Monoclinic Sn2PbSeTe2 from first principles

This crystal was built from Sn2GeSeTe2 (P21/m; itself made from Sn2GeTe3 by substitution) by replacing Ge by Pb.

How was it computed?
The geometry is from PBE (VASP, 500 eV cutoff) under symmetry constraints. Single-point runs followed with the hybrid PBE0@PBE (GPAW) and GLLB-SC (GPAW). Values from the machine-learned potential PET-OMat-S follow a separate relaxation.

Computing times, on virtual CPUs of a shared server
Method | k-points | One run
PBE (VASP) | 4×6×3 | not given
GLLB-SC (GPAW) | 4×6×3 | 2.8 min on 6 CPUs
PBE0@PBE (GPAW) | 2×4×2 | 4.6 min on 6 CPUs
PET-OMat-S | n/a | under 1 s on 1 CPU
One run is the wall time to compute the 12-atom cell from scratch, at fixed geometry with those k-points, plus any analysis of its bands, orbitals and charges, which differs between methods.

Spin-orbit coupling is left out of the properties listed below, though the crystal holds Pb and Te.

What does the calculation predict?
Property | Method and value
Band gap (eV) | PBE gives 0.17, PBE0@PBE gives 0.92, GLLB-SC gives 0.49
Formation energy (eV/atom) | PBE gives −0.373, PET-OMat-S gives −0.380
Volume per atom (Å³) | PBE gives 31.92, PET-OMat-S gives 31.94
Bulk modulus (GPa) | PET-OMat-S gives 39

The PBE gap is so narrow that the bands may be crossed or inverted.

What is known of its stability?
At 0 K, PET-OMat-S finds a vibration that is very soft or unstable.

Where are the atoms?
The crystal is monoclinic (P21/m). Its primitive cell in extended XYZ format, in Å:
12
Lattice="7.7615 0 0.0007 0 4.4855 0 0.0013 0 11.0008" pbc="T T T"
Pb 2.06 1.121 5.444
Pb 5.702 3.364 5.558
Se 3.227 3.364 3.576
Se 4.536 1.121 7.426
Sn 3.316 3.364 9.103
Sn 4.447 1.121 1.898
Sn 7.023 1.121 9.143
Sn 0.74 3.364 1.859
Te 1.94 1.121 10.929
Te 7.116 1.121 3.676
Te 0.647 3.364 7.325
Te 5.823 3.364 0.072